Relaxed structures: CrSn2

Films of CrSn2 with (0001) faces were cut to different thicknesses. Each has the bulk's composition, and bare surfaces. The in-plane lattice was held at the bulk's, and all atoms relaxed.

The (0001) surface of CrSn2 (P6222), 5.0 Å film, spin-polarized, relaxed in PBEsol (GPAW):
6
Lattice="5.2355 0 0 -2.6177 4.534 0 0 0 15.4759" pbc="T T F"
Sn 1.301 0.76 6.354
Sn 1.317 3.774 6.354
Cr -1.309 2.267 6.76
Cr 2.618 0 8.716
Sn 0.008 1.507 9.122
Sn 2.61 3.027 9.122

The (0001) surface of CrSn2 (P6222), 7.4 Å film, spin-polarized, relaxed in PBEsol (GPAW):
9
Lattice="5.2355 0 0 -2.6177 4.534 0 0 0 17.9519" pbc="T T F"
Sn 1.384 0.743 6.346
Sn 1.234 3.791 6.346
Cr -1.309 2.267 6.731
Cr 2.618 0 8.976
Sn 0 1.501 8.976
Sn 2.618 3.034 8.976
Cr 1.309 2.267 11.22
Sn 3.852 0.743 11.606
Sn -1.234 3.791 11.606

The (0001) surface of CrSn2 (P6222), 9.9 Å film, spin-polarized, relaxed in PBEsol (GPAW):
12
Lattice="5.2355 0 0 -2.6177 4.534 0 0 0 20.4278" pbc="T T F"
Sn 1.389 0.729 6.382
Sn 1.228 3.805 6.382
Cr -1.309 2.267 6.725
Sn 0.036 1.532 8.976
Sn 2.582 3.003 8.976
Cr 2.618 0 9.058
Cr 1.309 2.267 11.37
Sn 3.891 0.735 11.452
Sn -1.274 3.799 11.452
Cr -1.309 2.267 13.702
Sn 1.326 0.839 14.046
Sn 1.292 3.695 14.046

The (0001) surface of CrSn2 (P6222), 12.4 Å film, spin-polarized, relaxed in PBEsol (GPAW):
15
Lattice="5.2355 0 0 -2.6177 4.534 0 0 0 22.9037" pbc="T T F"
Sn 1.386 0.729 6.35
Sn 1.232 3.805 6.35
Cr -1.309 2.267 6.736
Cr 2.618 0 8.989
Sn 0.051 1.521 8.985
Sn 2.566 3.013 8.985
Sn 3.874 0.786 11.452
Cr 1.309 2.267 11.452
Sn -1.257 3.748 11.452
Sn 1.291 0.805 13.918
Cr -1.309 2.267 13.915
Sn 1.326 3.729 13.918
Cr 2.618 0 16.167
Sn -0.062 1.565 16.554
Sn 2.679 2.969 16.554
